Relaxed structures: CdO

In CdO, one O atom in 16 was replaced by F or P. All runs used one cell of 32 atoms, in which the atoms and the lattice relaxed.

P substituting for O in CdO (Fm-3m), 1 in 16, relaxed in PBE (VASP):
{"group": "Im-3m", "cell": {"a": 9.67}, "sites": [["Cd", "8c", 0.25, 0.25, 0.25], ["Cd", "12d", 0, 0.25, 0.5], ["Cd", "12e", 0, 0, 0.2642], ["O", "6b", 0, 0, 0.5], ["O", "24h", 0, 0.2547, 0.2547], ["P", "2a", 0, 0, 0]]}
